Relaxed structures: Co2MoVP4

In Co2MoVP4, every P atom was replaced by As or Sb. Each began in the structure of Co2MoVP4, and the atoms and the lattice relaxed within its symmetry.

Co2MoVAs4 (P-6m2), held on the lattice of Co2MoVP4, relaxed in LDA (VASP):
{"group": "P-6m2", "cell": {"a": 3.235, "c": 10.921}, "sites": [["As", "2h", "1/3", "2/3", 0.1452], ["As", "2i", "2/3", "1/3", 0.367], ["Co", "2g", 0, 0, 0.253], ["Mo", "1a", 0, 0, 0], ["V", "1b", 0, 0, 0.5]]}
